Relaxed structures: Pb2ZrTiO6

The crystal structure of Pb2ZrTiO6 at 5 GPa was changed from P4/mmm to I4mm or Cmmm. The composition was held, and the atoms and the lattice relaxed at 5 GPa within each structure's symmetry.

Pb2ZrTiO6 (I4mm), at 5 GPa, relaxed in PBE (VASP):
{"group": "I4mm", "cell": {"a": 5.683, "c": 8.26}, "sites": [["O", "2a", 0, 0, 0.0344], ["O", "2a", 0, 0, 0.5503], ["O", "8c", 0.2427, 0.2427, 0.8042], ["Pb", "4b", 0, 0.5, 0.4991], ["Ti", "2a", 0, 0, 0.7728], ["Zr", "2a", 0, 0, 0.2716]]}
